Relaxed structures from a DFT study of interstitial Si in TeO2 (P41212)

They can include metastable forms and reference structures, such as a clean host or a free molecule. Learned potentials proposed many of the starting structures, and made any amorphous part.

A periodic cell (32 O, 1 Si and 16 Te atoms, charge +2), relaxed in r2SCAN:
49
Lattice="-9.6885 0 0 0 -9.6885 0 -4.8443 -4.8443 7.7035" pbc="T T T"
Te -4.742 -9.489 0.005
O -8.19 -6.123 0.098
Te -4.782 -4.65 0.09
Si -7.896 -7.705 0.277
O -8.113 -1.228 0.387
O -3.051 -5.782 0.547
O -3.182 -1.022 0.476
O -8.964 -8.531 1.297
O -4.319 -8.191 1.301
O -8.879 -3.755 1.374
O -4.252 -3.421 1.427
Te -7.474 -2.322 1.798
Te -2.569 -2.27 1.787
Te -2.561 -7.032 1.878
O -10.844 -10.27 2.248
O -6.115 -10.314 2.45
O -10.681 -5.75 2.365
O -5.965 -5.4 2.419
Te -6.623 -7.254 2.561
O -8.576 -11.43 3.214
O -3.49 -11.344 3.305
O -3.592 -6.383 3.321
O -8.245 -6.766 3.501
Te -9.741 -9.772 3.694
Te -9.604 -5.209 3.824
Te -5.016 -9.886 3.931
Te -4.861 -4.804 3.95
O -11.34 -3.789 4.276
O -11.454 -8.684 4.36
O -6.676 -3.823 4.382
O -6.639 -9.007 4.871
O -10.221 -11.001 5.114
O -5.356 -11.284 5.17
O -10.248 -6.277 5.229
Te -11.848 -12.043 5.314
O -5.272 -5.959 5.345
Te -7.132 -12.269 5.725
Te -11.991 -7.463 5.703
Te -7.203 -7.518 5.888
O -13.489 -8.876 6.17
O -8.65 -4.013 6.218
O -8.634 -8.806 6.345
O -13.398 -13.498 6.664
O -11.204 -12.637 7.157
O -6.223 -12.9 7.262
O -11.049 -8.036 7.251
O -6.149 -7.805 7.408
Te -14.446 -9.602 7.638
Te -4.973 -4.891 7.678

A periodic cell (32 O, 1 Si and 16 Te atoms, charge +4), relaxed in r2SCAN:
49
Lattice="-9.6885 0 0 0 -9.6885 0 -4.8443 -4.8443 7.7035" pbc="T T T"
Te -4.657 -9.582 0.096
Te -9.453 -4.708 0.105
Si -7.739 -9.223 0.212
Te -4.734 -4.724 0.174
O -7.673 -1.133 0.54
O -7.902 -5.877 0.638
O -3.075 -5.926 0.585
O -2.957 -1.136 0.553
O -4.217 -8.321 1.411
O -8.986 -3.372 1.365
O -8.45 -8.474 1.462
O -4.064 -3.488 1.467
Te -2.346 -2.338 1.885
Te -2.641 -7.04 2.039
Te -7.313 -2.332 2.036
Te -7.261 -6.936 2.073
O -10.832 -10.313 2.286
O -5.954 -10.443 2.527
O -10.925 -5.553 2.5
O -6.092 -5.134 2.464
O -8.456 -11.324 3.371
O -8.482 -6.541 3.444
O -3.84 -6.399 3.404
O -3.3 -11.435 3.531
Te -9.803 -9.753 3.73
Te -4.925 -4.702 3.829
Te -9.828 -5.028 3.943
Te -5.107 -9.702 4.019
O -6.709 -3.485 4.303
O -11.462 -8.608 4.362
O -6.697 -8.543 4.365
O -11.584 -3.819 4.409
O -10.427 -11.037 5.086
Te -12.095 -11.971 5.291
O -10.326 -6.195 5.327
O -5.747 -5.737 5.339
O -5.585 -10.928 5.377
Te -7.32 -12.113 5.712
Te -11.922 -7.488 5.814
Te -7.452 -7.633 5.854
O -8.499 -9.202 6.302
O -13.268 -9.062 6.301
O -8.608 -4.042 6.278
O -13.576 -4.356 6.592
O -6.229 -12.96 7.104
O -6.119 -7.922 7.14
O -10.793 -8.024 7.238
Te -5.587 -5.066 7.154
O -11.263 -13.292 7.376

A periodic cell (32 O, 1 Si and 16 Te atoms, charge +1, atomic moments summing to 0.7 μB), relaxed in r2SCAN:
49
Lattice="-9.6885 0 0 0 -9.6885 0 -4.8443 -4.8443 7.7035" pbc="T T T"
Te -4.829 -4.734 0.049
Te -4.79 -9.512 0.103
O -8.258 -6.181 0.1
Si -7.9 -7.747 0.288
O -8.051 -1.282 0.342
O -3.194 -1.058 0.519
O -3.111 -5.915 0.629
O -4.17 -3.462 1.31
O -8.84 -8.597 1.359
O -4.288 -8.294 1.434
O -8.917 -3.743 1.358
O -6.099 -5.113 1.661
Te -7.445 -2.37 1.776
Te -2.57 -2.361 1.763
Te -2.512 -7.092 1.967
O -10.892 -10.299 2.326
O -6.036 -10.39 2.413
O -10.708 -5.693 2.38
Te -6.545 -6.818 2.485
O -8.531 -11.441 3.185
O -3.481 -11.491 3.357
O -8.211 -6.46 3.405
O -3.515 -6.516 3.451
Te -9.733 -9.817 3.689
Te -9.653 -5.098 3.837
Te -5.005 -9.879 3.895
Te -4.932 -4.903 4.091
O -11.472 -3.865 4.332
O -11.425 -8.735 4.436
O -6.537 -8.611 4.513
O -6.715 -3.841 4.492
O -10.259 -11.125 5.029
O -5.478 -11.117 5.232
O -10.204 -6.288 5.189
Te -11.945 -12.053 5.273
Te -11.951 -7.462 5.718
O -5.084 -5.857 5.741
Te -7.213 -12.287 5.83
Te -7.271 -7.477 5.861
O -13.472 -8.882 6.202
O -8.532 -8.845 6.221
O -8.695 -3.997 6.316
O -13.419 -13.489 6.685
O -6.222 -12.921 7.292
O -11.211 -12.683 7.257
O -10.983 -8.03 7.256
O -6.211 -7.873 7.365
Te -14.473 -9.617 7.628
Te -4.931 -4.961 7.656

A periodic cell (32 O, 1 Si and 16 Te atoms, charge +3, atomic moments summing to 0.7 μB), relaxed in r2SCAN:
49
Lattice="-9.6885 0 0 0 -9.6885 0 -4.8443 -4.8443 7.7035" pbc="T T T"
Te -4.728 -9.542 0.103
Te -9.463 -4.695 0.083
Te -4.704 -4.668 0.134
Si -7.887 -9.229 0.183
O -3.042 -5.886 0.532
O -7.694 -1.13 0.513
O -7.915 -5.892 0.617
O -3.037 -1.088 0.666
O -4.255 -8.268 1.4
O -8.965 -3.391 1.361
O -8.498 -8.475 1.482
O -4.076 -3.47 1.462
Te -2.578 -7.062 1.93
Te -2.381 -2.326 1.925
Te -7.25 -6.943 2.044
Te -7.321 -2.325 2
O -10.864 -10.329 2.364
O -6.065 -5.183 2.44
O -5.939 -10.441 2.502
O -10.85 -5.567 2.454
O -8.452 -11.346 3.347
O -3.71 -6.442 3.316
O -8.431 -6.541 3.455
O -3.331 -11.46 3.577
Te -9.801 -9.772 3.772
Te -9.795 -5.032 3.92
Te -4.884 -4.864 3.857
Te -5.077 -9.716 3.998
O -11.439 -8.594 4.367
O -6.702 -8.611 4.368
O -11.56 -3.826 4.394
O -6.675 -3.613 4.49
O -10.436 -11.049 5.133
O -5.496 -6.091 5.178
Te -12.098 -12.017 5.318
O -10.31 -6.184 5.314
O -5.532 -10.941 5.357
Te -7.29 -12.086 5.754
Te -11.926 -7.466 5.797
Te -7.336 -7.543 5.813
O -8.66 -13.639 6.333
O -8.509 -9.067 6.276
O -13.265 -9.042 6.287
O -13.696 -4.312 6.555
O -6.11 -7.918 7.181
Te -5.793 -4.982 7.158
O -6.251 -12.753 7.276
O -10.841 -7.987 7.258
O -11.365 -13.307 7.368

A periodic cell (32 O, 1 Si and 16 Te atoms), relaxed in r2SCAN:
49
Lattice="-9.6885 0 0 0 -9.6885 0 -4.8443 -4.8443 7.7035" pbc="T T T"
Te -4.794 -9.421 0.035
O -8.083 -6.264 0.041
Te -0.125 -0.116 0.02
O -2.972 -1.094 0.104
O -3.084 -5.983 0.436
O -8.093 -1.306 0.417
O -8.83 -8.55 1.175
O -8.534 -3.912 1.393
O -4.041 -3.684 1.403
O -4.144 -8.352 1.464
Te -2.788 -2.094 1.717
Te -2.539 -7.074 1.895
Te -7.476 -2.25 1.932
O -4.453 -11.002 2.212
O -10.889 -9.992 2.262
O -10.718 -5.646 2.34
O -5.98 -5.482 2.62
Te -6.931 -7.204 2.816
O -6.707 -10.048 2.853
O -8.867 -11.565 3.136
O -3.57 -6.406 3.34
Te -9.707 -9.666 3.683
O -8.505 -6.614 3.731
Te -5.08 -9.926 3.841
Te -9.794 -4.959 3.841
O -11.445 -3.659 3.933
Te -4.827 -4.883 4.049
O -11.245 -8.422 4.367
O -6.708 -4.057 4.618
O -5.214 -11.559 4.813
Te -12.05 -11.787 4.857
O -10.337 -10.828 5.092
O -10.476 -5.875 5.348
O -5.154 -6.104 5.436
O -6.16 -9.299 5.467
Te -7.096 -12.325 5.785
Te -11.914 -7.38 5.807
Te -6.928 -7.625 5.955
O -13.209 -8.96 6.232
O -8.756 -13.367 6.31
O -8.533 -8.896 6.287
O -13.418 -13.691 6.52
O -6.151 -12.91 7.312
O -10.829 -7.926 7.269
O -11.115 -12.932 7.614
O -5.953 -7.817 7.582
Si -12.704 -12.699 7.683
Te -14.269 -9.63 7.657
Te -9.57 -9.574 7.698

A periodic cell (32 O, 1 Si and 16 Te atoms, charge +4), relaxed in HSE06:
49
Lattice="-9.6885 0 0 0 -9.6885 0 -4.8443 -4.8443 7.7035" pbc="T T T"
Te -4.659 -9.567 0.111
Te -9.429 -4.702 0.101
Si -7.736 -9.225 0.23
Te -4.722 -4.707 0.178
O -7.691 -1.132 0.55
O -7.91 -5.884 0.637
O -3.099 -5.937 0.59
O -2.953 -1.141 0.55
O -4.209 -8.338 1.437
O -8.973 -3.381 1.363
O -8.459 -8.469 1.466
O -4.039 -3.492 1.466
Te -2.329 -2.329 1.865
Te -2.66 -7.027 2.045
Te -7.329 -2.326 2.036
Te -7.282 -6.931 2.07
O -10.833 -10.318 2.275
O -5.966 -10.448 2.538
O -10.93 -5.571 2.503
O -6.09 -5.135 2.457
O -8.463 -11.319 3.361
O -8.494 -6.534 3.431
O -3.843 -6.38 3.403
O -3.269 -11.449 3.521
Te -9.816 -9.766 3.719
Te -4.935 -4.704 3.817
Te -9.844 -5.05 3.94
Te -5.146 -9.703 4.026
O -6.706 -3.489 4.309
O -11.446 -8.603 4.361
O -6.693 -8.526 4.371
O -11.58 -3.836 4.409
O -10.441 -11.038 5.053
Te -12.095 -11.976 5.237
O -10.326 -6.209 5.322
O -5.725 -5.718 5.339
O -5.615 -10.923 5.372
Te -7.326 -12.136 5.713
Te -11.9 -7.5 5.813
Te -7.441 -7.632 5.866
O -8.501 -9.178 6.31
O -13.259 -9.054 6.305
O -8.614 -4.027 6.303
O -13.562 -4.345 6.61
O -6.227 -12.966 7.09
O -6.112 -7.919 7.131
Te -5.565 -5.05 7.144
O -10.795 -8.029 7.239
O -11.246 -13.299 7.428

A periodic cell (32 O, 1 Si and 16 Te atoms, charge +3, net moment 1 μB), relaxed in HSE06:
49
Lattice="-9.6885 0 0 0 -9.6885 0 -4.8443 -4.8443 7.7035" pbc="T T T"
Te -4.721 -9.532 0.114
Te -9.439 -4.685 0.084
Te -4.694 -4.648 0.141
Si -7.872 -9.22 0.187
O -3.062 -5.882 0.542
O -7.698 -1.122 0.52
O -7.913 -5.889 0.615
O -3.041 -1.079 0.666
O -4.26 -8.262 1.401
O -8.954 -3.39 1.36
O -8.497 -8.465 1.471
O -4.061 -3.461 1.457
Te -2.593 -7.049 1.929
Te -2.386 -2.31 1.911
Te -7.258 -6.937 2.034
Te -7.332 -2.307 2
O -10.863 -10.338 2.365
O -6.068 -5.189 2.44
O -5.94 -10.446 2.516
O -10.849 -5.591 2.457
O -8.45 -11.34 3.349
O -3.71 -6.436 3.316
O -8.434 -6.538 3.435
O -3.311 -11.469 3.567
Te -9.813 -9.783 3.771
Te -9.801 -5.061 3.915
Te -4.902 -4.887 3.856
Te -5.107 -9.717 4.008
O -11.425 -8.599 4.376
O -6.695 -8.599 4.373
O -11.555 -3.84 4.382
O -6.664 -3.624 4.508
O -10.453 -11.049 5.114
O -5.499 -6.094 5.177
Te -12.099 -12.029 5.283
O -10.304 -6.201 5.302
O -5.559 -10.94 5.354
Te -7.29 -12.107 5.758
Te -11.911 -7.475 5.796
Te -7.313 -7.544 5.823
O -8.662 -13.639 6.349
O -13.265 -9.026 6.29
O -8.509 -9.044 6.29
O -13.698 -4.31 6.572
O -6.104 -7.926 7.183
Te -5.775 -4.963 7.157
O -6.269 -12.759 7.28
O -10.845 -7.998 7.255
O -11.356 -13.311 7.364

A periodic cell (32 O, 1 Si and 16 Te atoms, charge +2), relaxed in HSE06:
49
Lattice="-9.6885 0 0 0 -9.6885 0 -4.8443 -4.8443 7.7035" pbc="T T T"
Te -4.708 -9.489 0.022
O -8.208 -6.126 0.072
Te -4.764 -4.635 0.092
Si -7.897 -7.701 0.243
O -8.117 -1.233 0.395
O -3.186 -1.025 0.465
O -3.064 -5.782 0.552
O -8.941 -8.533 1.274
O -4.311 -8.198 1.314
O -8.856 -3.756 1.366
O -4.238 -3.414 1.423
Te -7.477 -2.303 1.802
Te -2.592 -2.253 1.793
Te -2.57 -7.01 1.884
O -10.84 -10.279 2.249
O -10.699 -5.741 2.379
O -5.955 -5.404 2.439
O -6.122 -10.316 2.461
Te -6.655 -7.225 2.559
O -8.575 -11.427 3.212
O -3.517 -11.327 3.287
O -3.597 -6.386 3.323
O -8.277 -6.744 3.486
Te -9.756 -9.788 3.691
Te -9.62 -5.216 3.827
Te -5.043 -9.895 3.935
Te -4.866 -4.822 3.963
O -11.339 -3.784 4.273
O -11.438 -8.685 4.362
O -6.66 -3.829 4.393
O -6.643 -9.023 4.888
O -10.233 -10.996 5.114
O -5.362 -11.287 5.172
O -10.265 -6.269 5.224
Te -11.839 -12.056 5.313
O -5.278 -5.966 5.346
Te -7.113 -12.282 5.73
Te -11.969 -7.482 5.704
Te -7.182 -7.535 5.888
O -13.478 -8.873 6.184
O -8.646 -4.004 6.239
O -8.625 -8.79 6.357
O -13.4 -13.507 6.645
O -11.215 -12.636 7.137
O -11.035 -8.054 7.24
O -6.223 -12.924 7.256
O -6.151 -7.811 7.407
Te -14.432 -9.579 7.639
Te -4.945 -4.881 7.676

A periodic cell (32 O, 1 Si and 16 Te atoms, charge +1, net moment 1 μB), relaxed in HSE06:
49
Lattice="-9.6885 0 0 0 -9.6885 0 -4.8443 -4.8443 7.7035" pbc="T T T"
Te -4.823 -4.718 0.035
Te -4.7 -9.565 0.131
O -8.343 -6.183 0.136
Si -7.931 -7.732 0.299
O -8.074 -1.304 0.33
O -3.176 -1.081 0.499
O -3.137 -5.921 0.666
O -4.174 -3.469 1.302
O -8.815 -8.63 1.353
O -4.26 -8.333 1.445
O -8.928 -3.737 1.359
O -6.142 -5.114 1.581
Te -7.474 -2.37 1.772
Te -2.608 -2.369 1.806
Te -2.504 -7.065 1.994
O -10.908 -10.354 2.36
O -6.059 -10.402 2.402
Te -6.562 -6.773 2.448
O -10.736 -5.672 2.402
O -8.537 -11.445 3.181
O -3.572 -11.491 3.295
O -8.209 -6.406 3.358
O -3.502 -6.515 3.478
Te -9.75 -9.85 3.702
Te -9.665 -5.1 3.845
Te -5.037 -9.897 3.878
Te -4.91 -4.898 4.095
O -11.412 -8.75 4.445
O -11.456 -3.835 4.373
O -6.526 -8.604 4.473
O -6.664 -3.841 4.506
O -10.219 -11.12 5.077
O -5.521 -11.099 5.234
O -10.203 -6.309 5.166
Te -11.89 -12.05 5.359
Te -11.94 -7.484 5.712
O -5.076 -5.848 5.724
Te -7.187 -12.309 5.839
Te -7.24 -7.484 5.833
O -13.457 -8.879 6.215
O -8.507 -8.813 6.222
O -8.66 -4.03 6.335
O -13.421 -13.479 6.692
O -11.258 -12.592 7.206
O -10.968 -8.04 7.241
O -6.205 -12.924 7.298
O -6.168 -7.849 7.317
Te -4.801 -9.578 7.62
Te -4.912 -4.966 7.657

A periodic cell (32 O, 1 Si and 16 Te atoms), relaxed in HSE06:
49
Lattice="-9.6885 0 0 0 -9.6885 0 -4.8443 -4.8443 7.7035" pbc="T T T"
Te -4.779 -9.411 0.039
O -8.101 -6.261 0.037
Te -0.099 -0.091 0.021
O -2.981 -1.111 0.112
O -3.106 -5.988 0.447
O -8.098 -1.306 0.416
O -8.821 -8.547 1.173
O -8.539 -3.895 1.377
O -4.023 -3.67 1.387
O -4.141 -8.358 1.46
Te -2.795 -2.089 1.712
Te -2.553 -7.057 1.901
Te -7.479 -2.229 1.925
O -4.445 -11.024 2.224
O -10.89 -9.994 2.255
O -10.731 -5.653 2.349
O -5.982 -5.484 2.634
O -6.708 -10.051 2.842
Te -6.946 -7.186 2.822
O -8.862 -11.551 3.124
O -3.576 -6.398 3.336
Te -9.726 -9.681 3.672
O -8.515 -6.602 3.729
Te -5.103 -9.951 3.842
Te -9.808 -4.969 3.841
O -11.439 -3.666 3.938
Te -4.84 -4.902 4.058
O -11.236 -8.425 4.366
O -6.695 -4.053 4.627
O -5.214 -11.561 4.827
Te -12.035 -11.796 4.853
O -10.338 -10.83 5.075
O -10.489 -5.883 5.337
O -5.156 -6.106 5.44
O -6.176 -9.286 5.457
Te -7.074 -12.33 5.791
Te -11.897 -7.394 5.798
Te -6.921 -7.63 5.961
O -13.208 -8.963 6.237
O -8.741 -13.375 6.326
O -8.517 -8.88 6.299
O -13.415 -13.68 6.524
O -6.153 -12.919 7.313
O -10.831 -7.946 7.253
O -11.112 -12.948 7.628
O -5.969 -7.825 7.577
Si -12.695 -12.691 7.685
Te -14.255 -9.615 7.657
Te -9.551 -9.555 7.696

A periodic cell (32 O, 1 Si and 16 Te atoms, charge +4), relaxed in DD-RSH-CAM:
49
Lattice="-9.6885 0 0 0 -9.6885 0 -4.8443 -4.8443 7.7035" pbc="T T T"
Te -4.654 -9.554 0.129
Te -9.395 -4.678 0.107
Si -7.713 -9.225 0.239
Te -4.7 -4.688 0.188
O -3.116 -5.922 0.621
O -7.682 -1.113 0.577
O -2.952 -1.139 0.577
O -7.922 -5.852 0.666
O -8.944 -3.345 1.322
O -8.431 -8.434 1.435
O -4.197 -8.327 1.424
O -4.018 -3.485 1.444
Te -2.319 -2.313 1.852
Te -7.342 -2.299 2.029
Te -2.696 -6.995 2.064
Te -7.302 -6.915 2.065
O -10.835 -10.341 2.283
O -10.96 -5.589 2.529
O -6.118 -5.126 2.476
O -5.999 -10.439 2.565
O -8.479 -11.306 3.324
O -8.522 -6.529 3.393
O -3.879 -6.331 3.378
O -3.226 -11.478 3.504
Te -9.828 -9.792 3.711
Te -4.975 -4.691 3.814
Te -9.868 -5.081 3.936
Te -5.209 -9.7 4.047
O -6.724 -3.489 4.323
O -11.422 -8.659 4.403
O -6.724 -8.536 4.389
O -11.558 -3.873 4.45
O -10.441 -11.078 4.994
Te -12.083 -11.994 5.185
O -10.334 -6.252 5.287
O -5.718 -5.685 5.329
O -5.664 -10.921 5.36
Te -7.336 -12.163 5.721
Te -11.871 -7.532 5.811
Te -7.442 -7.64 5.882
O -8.474 -9.168 6.349
O -13.234 -9.052 6.332
O -8.598 -4.024 6.343
O -13.546 -4.36 6.638
O -6.195 -12.974 7.037
O -6.104 -7.903 7.098
Te -5.547 -5.039 7.111
O -10.768 -8.042 7.216
O -11.216 -13.348 7.459

A periodic cell (32 O, 1 Si and 16 Te atoms, charge +3, net moment 1 μB), relaxed in DD-RSH-CAM:
49
Lattice="-9.6885 0 0 0 -9.6885 0 -4.8443 -4.8443 7.7035" pbc="T T T"
Te -4.708 -9.527 0.119
Te -9.411 -4.653 0.082
Te -4.665 -4.618 0.144
Si -7.848 -9.22 0.182
O -3.071 -5.861 0.573
O -7.919 -5.844 0.639
O -7.683 -1.1 0.552
O -3.043 -1.057 0.708
O -8.929 -3.354 1.322
O -8.459 -8.421 1.426
O -4.26 -8.247 1.367
O -4.041 -3.434 1.436
Te -2.626 -7.029 1.935
Te -2.387 -2.297 1.901
Te -7.267 -6.91 2.019
Te -7.346 -2.283 2
O -10.873 -10.361 2.389
O -5.975 -10.438 2.545
O -10.881 -5.624 2.482
O -6.093 -5.189 2.473
O -8.464 -11.331 3.321
O -3.745 -6.421 3.293
O -8.458 -6.53 3.389
O -3.274 -11.498 3.56
Te -9.835 -9.813 3.78
Te -9.816 -5.104 3.904
Te -4.934 -4.912 3.87
Te -5.165 -9.711 4.02
O -11.407 -8.648 4.416
O -6.697 -8.591 4.396
O -11.532 -3.874 4.4
O -6.661 -3.633 4.534
O -10.459 -11.091 5.071
Te -12.089 -12.058 5.239
O -5.534 -6.101 5.167
O -5.612 -10.937 5.334
O -10.31 -6.25 5.262
Te -7.294 -12.131 5.756
Te -11.886 -7.499 5.793
Te -7.297 -7.538 5.83
O -13.251 -9.011 6.308
O -8.476 -9.013 6.33
O -8.637 -13.651 6.376
O -13.699 -4.338 6.598
O -10.822 -8.003 7.23
O -6.082 -7.92 7.151
Te -5.756 -4.926 7.189
O -11.341 -13.357 7.349
O -6.263 -12.755 7.255

A periodic cell (32 O, 1 Si and 16 Te atoms, charge +2), relaxed in DD-RSH-CAM:
49
Lattice="-9.6885 0 0 0 -9.6885 0 -4.8443 -4.8443 7.7035" pbc="T T T"
Te -4.656 -9.485 0.038
O -8.27 -6.14 0.066
Te -4.742 -4.608 0.08
Si -7.909 -7.687 0.223
O -8.123 -1.218 0.429
O -3.172 -1.002 0.473
O -3.088 -5.755 0.591
O -8.932 -8.519 1.256
O -4.288 -8.199 1.308
O -8.833 -3.754 1.335
O -4.221 -3.386 1.379
Te -7.499 -2.29 1.812
Te -2.619 -2.238 1.786
Te -2.585 -6.971 1.899
O -10.862 -10.296 2.291
O -10.772 -5.696 2.415
O -6.158 -10.343 2.49
O -5.962 -5.424 2.477
Te -6.72 -7.191 2.565
O -8.607 -11.439 3.191
O -3.564 -11.326 3.231
O -3.624 -6.387 3.318
O -8.354 -6.687 3.399
Te -9.771 -9.816 3.699
Te -9.657 -5.21 3.826
Te -5.055 -9.943 3.924
Te -4.878 -4.845 3.974
O -11.329 -3.781 4.326
O -11.398 -8.706 4.397
O -6.639 -3.86 4.424
O -6.595 -9.095 4.929
O -5.36 -11.333 5.137
O -10.23 -11.013 5.106
O -10.283 -6.284 5.193
Te -11.822 -12.048 5.328
O -5.273 -5.971 5.352
Te -7.078 -12.307 5.73
Te -11.938 -7.496 5.702
Te -7.137 -7.588 5.858
O -13.44 -8.867 6.206
O -8.62 -3.993 6.269
O -8.582 -8.781 6.38
O -13.389 -13.513 6.648
O -11.253 -12.588 7.13
O -6.185 -12.94 7.23
O -10.988 -8.046 7.206
O -6.125 -7.803 7.368
Te -14.418 -9.552 7.623
Te -4.918 -4.86 7.678

A periodic cell (32 O, 1 Si and 16 Te atoms, charge +1, net moment 1 μB), relaxed in DD-RSH-CAM:
49
Lattice="-9.6885 0 0 0 -9.6885 0 -4.8443 -4.8443 7.7035" pbc="T T T"
Te -4.813 -4.708 0.04
Te -4.65 -9.553 0.13
O -8.365 -6.168 0.157
Si -7.939 -7.705 0.296
O -8.081 -1.288 0.331
O -3.171 -1.073 0.498
O -3.168 -5.884 0.709
O -8.806 -8.617 1.328
O -8.915 -3.717 1.327
O -4.189 -3.437 1.254
O -4.225 -8.331 1.426
O -6.099 -5.12 1.593
Te -7.5 -2.342 1.759
Te -2.657 -2.349 1.805
Te -2.522 -7.021 2.007
O -10.968 -10.396 2.419
O -6.105 -10.401 2.409
Te -6.584 -6.743 2.447
O -10.776 -5.647 2.436
O -8.576 -11.436 3.138
O -3.663 -11.494 3.241
O -8.23 -6.364 3.306
O -3.52 -6.515 3.472
Te -9.783 -9.886 3.707
Te -5.06 -9.945 3.857
Te -9.687 -5.119 3.855
Te -4.909 -4.902 4.109
O -11.437 -3.849 4.434
O -11.397 -8.791 4.484
O -6.522 -8.669 4.512
O -6.645 -3.868 4.527
O -10.204 -11.149 5.072
O -10.209 -6.345 5.131
O -5.535 -11.149 5.189
Te -11.855 -12.057 5.385
Te -11.927 -7.524 5.719
Te -7.157 -12.324 5.824
Te -7.208 -7.535 5.83
O -5.031 -5.797 5.75
O -13.428 -8.885 6.232
O -8.487 -8.806 6.267
O -8.623 -4.031 6.352
O -13.4 -13.456 6.701
O -11.274 -12.54 7.197
O -10.961 -8.063 7.222
O -6.179 -12.936 7.261
O -6.129 -7.851 7.288
Te -14.47 -9.553 7.616
Te -4.879 -4.936 7.645

A periodic cell (32 O, 1 Si and 16 Te atoms), relaxed in DD-RSH-CAM:
49
Lattice="-9.6885 0 0 0 -9.6885 0 -4.8443 -4.8443 7.7035" pbc="T T T"
O -8.113 -6.269 0.033
Te -0.08 -0.07 0.022
Te -4.778 -9.383 0.052
O -3 -1.098 0.147
O -8.103 -1.283 0.441
O -3.123 -5.967 0.489
O -8.817 -8.539 1.157
O -8.543 -3.873 1.342
O -4.139 -8.34 1.447
O -4.021 -3.631 1.352
Te -2.812 -2.079 1.708
Te -2.573 -7.035 1.913
Te -7.498 -2.218 1.924
O -4.426 -11.026 2.261
O -10.89 -9.988 2.263
O -10.775 -5.655 2.38
O -5.998 -5.49 2.67
O -6.699 -10.092 2.841
Te -6.973 -7.162 2.816
O -8.878 -11.53 3.087
O -3.602 -6.387 3.317
Te -9.738 -9.698 3.664
O -8.538 -6.576 3.673
Te -5.121 -9.972 3.841
Te -9.835 -4.991 3.841
O -11.419 -3.687 3.996
Te -4.857 -4.919 4.063
O -11.222 -8.449 4.383
O -6.673 -4.067 4.663
O -5.255 -11.551 4.833
Te -12.013 -11.819 4.863
O -10.344 -10.844 5.039
O -10.495 -5.925 5.305
O -6.173 -9.265 5.419
O -5.154 -6.113 5.427
Te -7.064 -12.351 5.793
Te -11.874 -7.416 5.785
Te -6.91 -7.646 5.963
O -13.186 -8.965 6.25
O -8.473 -8.882 6.331
O -8.72 -13.38 6.36
O -13.407 -13.674 6.544
O -10.805 -7.963 7.208
O -6.133 -12.923 7.29
O -5.955 -7.842 7.541
O -11.12 -12.958 7.637
Te -14.227 -9.613 7.642
Si -12.686 -12.68 7.687
Te -9.524 -9.531 7.694

A periodic cell (32 O and 16 Te atoms), relaxed in DD-RSH-CAM:
48
Lattice="-9.6885 0 0 0 -9.6885 0 -4.8443 -4.8443 7.7035" pbc="T T T"
Te -9.486 -9.491 0.013
Te -4.64 -9.488 0.026
Te -9.479 -4.642 0.026
Te -4.642 -4.642 0.022
O -3.103 -5.957 0.566
O -7.942 -5.947 0.573
O -7.943 -1.103 0.571
O -3.096 -1.108 0.565
O -8.965 -8.365 1.385
O -4.115 -8.372 1.404
O -8.96 -3.525 1.403
O -4.122 -3.529 1.402
Te -7.432 -7.071 1.949
Te -2.581 -2.224 1.949
Te -2.585 -7.065 1.95
Te -7.427 -2.219 1.951
O -10.971 -10.364 2.5
O -6.124 -10.358 2.498
O -10.974 -5.511 2.497
O -6.132 -5.529 2.513
O -8.543 -11.398 3.332
O -3.7 -11.404 3.33
O -8.565 -6.575 3.322
O -3.703 -6.561 3.333
Te -9.854 -9.857 3.88
Te -4.999 -9.857 3.875
Te -9.847 -5.017 3.873
Te -5.004 -5.016 3.877
O -11.399 -8.558 4.426
O -6.542 -8.544 4.424
O -11.389 -3.702 4.42
O -6.555 -3.703 4.418
O -10.354 -10.976 5.261
O -5.513 -10.974 5.255
O -10.362 -6.131 5.253
O -5.504 -6.118 5.278
Te -11.907 -12.286 5.804
Te -7.061 -12.277 5.798
Te -11.912 -7.432 5.801
Te -7.054 -7.431 5.804
O -13.219 -8.966 6.341
O -8.371 -8.963 6.342
O -13.219 -4.134 6.33
O -8.383 -4.117 6.341
O -10.804 -12.812 7.191
O -5.951 -12.812 7.176
O -10.797 -7.952 7.182
O -5.949 -7.95 7.191
